Relaxed structures: GaAlN2

In GaAlN2, every Ga atom was replaced by B or In. Each began in the structure of GaAlN2, and the atoms and the lattice relaxed within its symmetry.

BAlN2 (P-6m2), unstable to distortion according to a learned potential, relaxed in PBEsol (VASP) (doubtful):
{"group": "P-6m2", "cell": {"a": 2.954, "c": 4.516}, "sites": [["Al", "1b", 0, 0, 0.5], ["B", "1c", "1/3", "2/3", 0], ["N", "1a", 0, 0, 0], ["N", "1d", "1/3", "2/3", 0.5]]}

InAlN2 (P-6m2), held on the lattice of GaAlN2, relaxed in PBEsol (VASP):
{"group": "P-6m2", "cell": {"a": 3.305, "c": 4.428}, "sites": [["Al", "1b", 0, 0, 0.5], ["In", "1c", "1/3", "2/3", 0], ["N", "1a", 0, 0, 0], ["N", "1d", "1/3", "2/3", 0.5]]}
